CsRbSn2Cl6 (P4/mmm)

CsRbSn2Cl6 was modelled from CsRbSn2Br6 (P4/mmm; itself made from CsSnI3 by substitution) by replacing Br by Cl.

Method
Structure relaxed by PBE in the program VASP. Also run on that structure: the hybrid HSE06@PBE (GPAW). Relaxed separately: the machine-learned potential PET-OMat-S.

Computing times, on virtual CPUs of a shared server
Method | k-points | One run
PBE (VASP) | 4×4×2 | not given
HSE06@PBE (GPAW) | 3×3×1 | 53 s on 4 CPUs
PET-OMat-S | n/a | 2.3 s on 1 CPU
One run is the wall time to compute the 10-atom cell from scratch, at fixed geometry with those k-points, plus any analysis of its bands, orbitals and charges, which differs between methods.

A machine-learned potential finds that this structure, once disturbed, distorts and gains at least 25 meV per atom.

Structure
The crystal is tetragonal (P4/mmm). Its primitive cell in extended XYZ format, in Å:
10
Lattice="5.6218 0 0 0 5.6218 0 0 0 11.2475" pbc="T T T"
Cl 0 0 0
Cl 0 2.811 8.352
Cl 2.811 0 8.352
Cl 0 0 5.624
Cl 0 2.811 2.895
Cl 2.811 0 2.895
Rb 2.811 2.811 5.624
Sn 0 0 8.41
Sn 0 0 2.838
Cs 2.811 2.811 0

Sn has 6 Cl at 2.79 to 2.84 Å.

Properties
Property | Method and value
Band gap (eV) | PBE gives 1.01, HSE06@PBE gives 1.50
Formation energy (eV/atom) | PBE gives −1.447, PET-OMat-S gives −1.595
Volume per atom (Å³) | PBE gives 35.55, PET-OMat-S gives 35.51
Harmonic-mean electron mass (m_e) | PBE gives 0.209
Harmonic-mean hole mass (m_e) | PBE gives 0.11

In PBE the gap is direct; the valence edge is mainly Cl p and Sn s; the conduction edge is mainly Sn p. Local-orbital LDA in the program CP2K disagrees on the band gap, giving 0.24 eV.

Stability
At 0 K, PET-OMat-S finds it unstable, with imaginary vibration at the zone centre (down to 35i cm⁻¹).